Relaxed structures: HfZrS2Se2

In HfZrS2Se2, one Se atom in 8 (next to 3 Hf) was replaced by P, Br or Sb. All runs used one cell of 24 atoms, in which the atoms and the lattice relaxed.

HfZrS2Se2 (P3m1), relaxed in PBE+D3(BJ) (VASP):
{"group": "P3m1", "cell": {"a": 3.672, "c": 11.809}, "sites": [["Hf", "1a", 0, 0, 0.9938], ["S", "1b", "1/3", "2/3", 0.3732], ["S", "1b", "1/3", "2/3", 0.8757], ["Se", "1c", "2/3", "1/3", 0.1314], ["Se", "1c", "2/3", "1/3", 0.633], ["Zr", "1a", 0, 0, 0.493]]}

P substituting for Se (next to 3 Hf) in HfZrS2Se2 (P3m1), 1 in 8, spin-polarized, relaxed in PBE+D3(BJ) (VASP):
{"group": "P3m1", "cell": {"a": 7.312, "c": 11.662}, "sites": [["Hf", "1c", "2/3", "1/3", 0.0052], ["Hf", "3d", 0.1633, 0.3266, 0.0039], ["P", "1a", 0, 0, 0.8732], ["S", "1b", "1/3", "2/3", 0.1232], ["S", "1b", "1/3", "2/3", 0.6289], ["S", "3d", 0.3315, 0.1657, 0.6302], ["S", "3d", 0.336, 0.168, 0.1265], ["Se", "1a", 0, 0, 0.3652], ["Se", "3d", 0.5005, 0.001, 0.8647], ["Se", "3d", 0.5005, 0.001, 0.3658], ["Zr", "1c", "2/3", "1/3", 0.509], ["Zr", "3d", 0.1666, 0.3331, 0.5074]]}

Br substituting for Se (next to 3 Hf) in HfZrS2Se2 (P3m1), 1 in 8, spin-polarized, relaxed in PBE+D3(BJ) (VASP):
{"group": "P3m1", "cell": {"a": 7.313, "c": 11.883}, "sites": [["Br", "1a", 0, 0, 0.8642], ["Hf", "1c", "2/3", "1/3", 0.0065], ["Hf", "3d", 0.1714, 0.3429, 0.0089], ["S", "1b", "1/3", "2/3", 0.1303], ["S", "1b", "1/3", "2/3", 0.6264], ["S", "3d", 0.3296, 0.1648, 0.1237], ["S", "3d", 0.3341, 0.167, 0.6264], ["Se", "1a", 0, 0, 0.3664], ["Se", "3d", 0.0018, 0.5009, 0.869], ["Se", "3d", 0.5, 0.0001, 0.3663], ["Zr", "1c", "2/3", "1/3", 0.5054], ["Zr", "3d", 0.1667, 0.3334, 0.506]]}

Sb substituting for Se (next to 3 Hf) in HfZrS2Se2 (P3m1), 1 in 8, relaxed in PBE+D3(BJ) (VASP):
{"group": "P3m1", "cell": {"a": 7.305, "c": 11.958}, "sites": [["Hf", "1c", "2/3", "1/3", 0.0071], ["Hf", "3d", 0.168, 0.336, 0.0132], ["S", "1b", "1/3", "2/3", 0.1295], ["S", "1b", "1/3", "2/3", 0.6243], ["S", "3d", 0.3292, 0.1646, 0.6255], ["S", "3d", 0.3354, 0.1677, 0.1266], ["Sb", "1a", 0, 0, 0.8427], ["Se", "1a", 0, 0, 0.3656], ["Se", "3d", 0.0007, 0.5004, 0.871], ["Se", "3d", 0.5018, 0.0035, 0.3668], ["Zr", "1c", "2/3", "1/3", 0.5107], ["Zr", "3d", 0.1672, 0.3344, 0.5035]]}
